Relaxed structures: NaScAg2Cl6

In NaScAg2Cl6 at 6 GPa, every Sc atom was replaced by Y, La or Bi. Each began in the structure of NaScAg2Cl6, and the atoms and the lattice relaxed at 6 GPa within its symmetry.

NaYAg2Cl6 (R3), at 6 GPa, relaxed in HSE06 (VASP):
{"group": "R3", "cell": {"a": 6.686, "c": 17.374}, "sites": [["Ag", "3a", 0, 0, 0.2026], ["Ag", "3a", 0, 0, 0.7096], ["Cl", "9b", 0.0079, 0.3644, 0.7581], ["Cl", "9b", 0.0092, 0.6963, 0.594], ["Na", "3a", 0, 0, 0.9979], ["Y", "3a", 0, 0, 0.5034]]}

NaYAg2Cl6 (R3), at 6 GPa, relaxed in PBEsol (VASP) (doubtful: it relaxed to a cell whose proportions differ from the given one's by over 8%):
{"group": "R3", "cell": {"a": 6.335, "c": 18.426}, "sites": [["Ag", "3a", 0, 0, 0.3128], ["Ag", "3a", 0, 0, 0.8136], ["Cl", "9b", 0.0023, 0.3391, 0.237], ["Cl", "9b", 0.0087, 0.672, 0.0712], ["Na", "3a", 0, 0, 0.9899], ["Y", "3a", 0, 0, 0.4891]]}

NaYAg2Cl6 (R3), at 6 GPa, relaxed in r2SCAN (VASP):
{"group": "R3", "cell": {"a": 6.584, "c": 17.69}, "sites": [["Ag", "3a", 0, 0, 0.1969], ["Ag", "3a", 0, 0, 0.7011], ["Cl", "9b", 0.0052, 0.3581, 0.7594], ["Cl", "9b", 0.0114, 0.6895, 0.5947], ["Na", "3a", 0, 0, 0.0031], ["Y", "3a", 0, 0, 0.5064]]}

NaLaAg2Cl6 (R3), at 6 GPa, relaxed in HSE06 (VASP):
{"group": "R3", "cell": {"a": 6.673, "c": 18.24}, "sites": [["Ag", "3a", 0, 0, 0.1993], ["Ag", "3a", 0, 0, 0.6912], ["Cl", "9b", 0.0057, 0.6835, 0.5968], ["Cl", "9b", 0.0322, 0.351, 0.7623], ["La", "3a", 0, 0, 0.4998], ["Na", "3a", 0, 0, 0.0023]]}

NaLaAg2Cl6 (R3), at 6 GPa, relaxed in PBEsol (VASP) (doubtful: it relaxed to a cell whose proportions differ from the given one's by over 8%):
{"group": "R3", "cell": {"a": 6.333, "c": 19.094}, "sites": [["Ag", "3a", 0, 0, 0.1849], ["Ag", "3a", 0, 0, 0.6795], ["Cl", "9b", 0.0037, 0.357, 0.4301], ["Cl", "9b", 0.0065, 0.6689, 0.9322], ["La", "3a", 0, 0, 0.5083], ["Na", "3a", 0, 0, 0.0103]]}

NaLaAg2Cl6 (R3), at 6 GPa, relaxed in r2SCAN (VASP):
{"group": "R3", "cell": {"a": 6.462, "c": 19.009}, "sites": [["Ag", "3a", 0, 0, 0.1885], ["Ag", "3a", 0, 0, 0.6826], ["Cl", "9b", 0.0003, 0.6695, 0.9318], ["Cl", "9b", 0.0218, 0.3376, 0.7624], ["La", "3a", 0, 0, 0.507], ["Na", "3a", 0, 0, 0.0092]]}

NaBiAg2Cl6 (R3), at 6 GPa, relaxed in HSE06 (VASP):
{"group": "R3", "cell": {"a": 6.934, "c": 16.3}, "sites": [["Ag", "3a", 0, 0, 0.2698], ["Ag", "3a", 0, 0, 0.789], ["Bi", "3a", 0, 0, 0.5063], ["Cl", "9b", 0.0031, 0.7028, 0.4051], ["Cl", "9b", 0.0387, 0.3676, 0.5771], ["Na", "3a", 0, 0, 0.0183]]}

NaBiAg2Cl6 (R3), at 6 GPa, relaxed in PBEsol (VASP):
{"group": "R3", "cell": {"a": 6.933, "c": 15.28}, "sites": [["Ag", "3a", 0, 0, 0.2656], ["Ag", "3a", 0, 0, 0.7777], ["Bi", "3a", 0, 0, 0.5178], ["Cl", "9b", 0.0105, 0.2928, 0.9083], ["Cl", "9b", 0.0116, 0.7144, 0.4043], ["Na", "3a", 0, 0, 0.0311]]}

NaBiAg2Cl6 (R3), at 6 GPa, relaxed in r2SCAN (VASP):
{"group": "R3", "cell": {"a": 6.964, "c": 15.789}, "sites": [["Ag", "3a", 0, 0, 0.2672], ["Ag", "3a", 0, 0, 0.7824], ["Bi", "3a", 0, 0, 0.5118], ["Cl", "9b", 0.0015, 0.2928, 0.9101], ["Cl", "9b", 0.0022, 0.7039, 0.4056], ["Na", "3a", 0, 0, 0.0214]]}
